Relaxed structures: ScRu2Ga2

One point defect at a time was put into ScRu2Ga2: Sc vacancy; Sc-on-Ga antisite; Sc-on-Ru antisite. The perfect cell has 30 atoms. Its lattice was held, and the atoms relaxed.

A neutral Sc vacancy in ScRu2Ga2 (P4/mbm), 30-atom cell, relaxed in r2SCAN (doubtful: the cell's symmetry or starting geometry may have kept it from a lower structure):
{"group": "P4/m", "cell": {"a": 7.074, "c": 9.069}, "sites": [["Ga", "4j", 0.1189, 0.3346, 0], ["Ga", "8l", 0.1193, 0.3385, 0.3369], ["Ru", "4k", 0.1855, 0.6245, 0.5], ["Ru", "8l", 0.1773, 0.632, 0.1673], ["Sc", "1c", 0.5, 0.5, 0], ["Sc", "2g", 0, 0, 0.1923], ["Sc", "2h", 0.5, 0.5, 0.3324]]}

A neutral Sc vacancy in ScRu2Ga2 (P4/mbm), 30-atom cell, relaxed in PBEsol (doubtful: the cell's symmetry or starting geometry may have kept it from a lower structure):
{"group": "P4/m", "cell": {"a": 7.049, "c": 9.001}, "sites": [["Ga", "4j", 0.1199, 0.3328, 0], ["Ga", "8l", 0.1198, 0.3361, 0.3371], ["Ru", "4k", 0.1846, 0.6235, 0.5], ["Ru", "8l", 0.1763, 0.631, 0.1674], ["Sc", "1c", 0.5, 0.5, 0], ["Sc", "2g", 0, 0, 0.1914], ["Sc", "2h", 0.5, 0.5, 0.3324]]}

A neutral Sc-on-Ga antisite in ScRu2Ga2 (P4/mbm), 30-atom cell, relaxed in r2SCAN (doubtful: the cell's symmetry or starting geometry may have kept it from a lower structure):
{"group": "Amm2", "cell": {"a": 9.069, "b": 10.004, "c": 10.004}, "sites": [["Ga", "2a", 0, 0, 0.1333], ["Ga", "4c", 0.3198, 0, 0.8708], ["Ga", "4c", 0.3425, 0, 0.1305], ["Ga", "4d", 0, 0.1298, 0.4949], ["Ga", "8f", 0.3396, 0.1303, 0.4974], ["Ru", "2b", 0.5, 0, 0.3348], ["Ru", "2b", 0.5, 0, 0.6734], ["Ru", "4c", 0.1698, 0, 0.3301], ["Ru", "4c", 0.1701, 0, 0.6539], ["Ru", "4e", 0.5, 0.1637, 0.9926], ["Ru", "8f", 0.1693, 0.1698, 0.0182], ["Sc", "2a", 0, 0, 0.8675], ["Sc", "4d", 0, 0.2443, 0.243], ["Sc", "8f", 0.3325, 0.2464, 0.7493]]}

A neutral Sc-on-Ga antisite in ScRu2Ga2 (P4/mbm), 30-atom cell, relaxed in PBEsol (doubtful: the cell's symmetry or starting geometry may have kept it from a lower structure):
{"group": "Amm2", "cell": {"a": 9.001, "b": 9.969, "c": 9.969}, "sites": [["Ga", "2a", 0, 0, 0.1336], ["Ga", "4c", 0.3197, 0, 0.8701], ["Ga", "4c", 0.3423, 0, 0.1308], ["Ga", "4d", 0, 0.1303, 0.4946], ["Ga", "8f", 0.3394, 0.1307, 0.4982], ["Ru", "2b", 0.5, 0, 0.3352], ["Ru", "2b", 0.5, 0, 0.6735], ["Ru", "4c", 0.1695, 0, 0.6546], ["Ru", "4c", 0.1701, 0, 0.3309], ["Ru", "4e", 0.5, 0.1632, 0.9912], ["Ru", "8f", 0.1693, 0.1696, 0.0171], ["Sc", "2a", 0, 0, 0.8678], ["Sc", "4d", 0, 0.2447, 0.2428], ["Sc", "8f", 0.3325, 0.2471, 0.7497]]}

A neutral Sc-on-Ru antisite in ScRu2Ga2 (P4/mbm), 30-atom cell, relaxed in r2SCAN (doubtful: the cell's symmetry or starting geometry may have kept it from a lower structure):
{"group": "Amm2", "cell": {"a": 9.069, "b": 10.004, "c": 10.004}, "sites": [["Ga", "2b", 0.5, 0, 0.1328], ["Ga", "2b", 0.5, 0, 0.8738], ["Ga", "4c", 0.1504, 0, 0.1277], ["Ga", "4c", 0.1888, 0, 0.877], ["Ga", "4e", 0.5, 0.1295, 0.4927], ["Ga", "8f", 0.176, 0.1318, 0.4964], ["Ru", "2a", 0, 0, 0.3412], ["Ru", "4c", 0.3319, 0, 0.3262], ["Ru", "4c", 0.333, 0, 0.6629], ["Ru", "4d", 0, 0.1707, 0.9808], ["Ru", "8f", 0.3357, 0.167, 0.0154], ["Sc", "2a", 0, 0, 0.6746], ["Sc", "4e", 0.5, 0.2463, 0.7462], ["Sc", "8f", 0.1721, 0.2447, 0.2509]]}

A neutral Sc-on-Ru antisite in ScRu2Ga2 (P4/mbm), 30-atom cell, relaxed in PBEsol (doubtful: the cell's symmetry or starting geometry may have kept it from a lower structure):
{"group": "Amm2", "cell": {"a": 9.001, "b": 9.969, "c": 9.969}, "sites": [["Ga", "2b", 0.5, 0, 0.1334], ["Ga", "2b", 0.5, 0, 0.873], ["Ga", "4c", 0.1521, 0, 0.1283], ["Ga", "4c", 0.1874, 0, 0.8761], ["Ga", "4e", 0.5, 0.1299, 0.4933], ["Ga", "8f", 0.1751, 0.1324, 0.4966], ["Ru", "2a", 0, 0, 0.3409], ["Ru", "4c", 0.3318, 0, 0.3273], ["Ru", "4c", 0.3336, 0, 0.663], ["Ru", "4d", 0, 0.1698, 0.9817], ["Ru", "8f", 0.3357, 0.1666, 0.014], ["Sc", "2a", 0, 0, 0.6741], ["Sc", "4e", 0.5, 0.2466, 0.7467], ["Sc", "8f", 0.1722, 0.245, 0.2508]]}
